Computed properties of Ti2CoNi (Amm2)

This crystal was derived from TiCo (Cmcm) by replacing 50% of the Co by Ni in an ordered pattern.

Structure relaxed by r2SCAN in our DFT code. Also run on that structure: the hybrid HSE06 (our DFT code). Relaxed separately: PBEsol (our DFT code) and the machine-learned potential SevenNet-0.

Computing times, on virtual CPUs of a shared AMD EPYC server
Method | k-points | One run
r2SCAN (our DFT code) | 12×9×12 | 4 min on 1 CPU
r2SCAN (VASP) | 12×9×12 | not given
PBEsol (our DFT code) | 12×9×12 | 2.9 min on 1 CPU
mBEEF (VASP) | 12×9×12 | not given
r2SCAN+rVV10 (our DFT code) | 12×9×12 | 2.5 min on 1 CPU
HSE06 (our DFT code) | 10×7×10 | 90 s on 12 CPUs
HSEsol (our DFT code) | 10×7×10 | 81 s on 12 CPUs
SevenNet-0 | n/a | under 1 s on 1 CPU
One run is the wall time to compute the 8-atom cell from scratch, at fixed geometry with those k-points, plus any analysis of its bands, orbitals and charges, which differs between methods.

The properties listed below are for a state with no moment on Co or Ni. HSE06 tends to make a metal's bands too wide and its moments too large, so a GGA is often nearer to measurement. The density of states is a broadened average over interpolated bands, and can be 20% or more from the value at the Fermi level itself.

Formation energy (eV/atom): r2SCAN gives −0.337, PBEsol gives −0.403, SevenNet-0 gives −0.427
Volume per atom (Å³): r2SCAN gives 13.19, PBEsol gives 12.95, SevenNet-0 gives 13.53
Density of states within 0.4 eV of E_F (states/eV per atom): r2SCAN gives 0.75, HSE06 gives 0.48, PBEsol gives 0.88

It has no band gap in r2SCAN. It has none in HSE06 or HSEsol either.

At 0 K, PBEsol finds it unstable, with imaginary vibration at the zone centre (down to 35i cm⁻¹).

The crystal is orthorhombic (Amm2). Its primitive cell in POSCAR format:
Ti2CoNi
1.0
2.8312 0 0
0 0 4.0663
1.4156 -9.1663 0
Ti Co Ni
4 2 2
Direct
0.0573 0.75 0.8854
0.9434 0.25 0.1131
0.8039 0.75 0.3921
0.1948 0.25 0.6104
0.4234 0.75 0.1532
0.6687 0.75 0.6626
0.5766 0.25 0.8467
0.3318 0.25 0.3364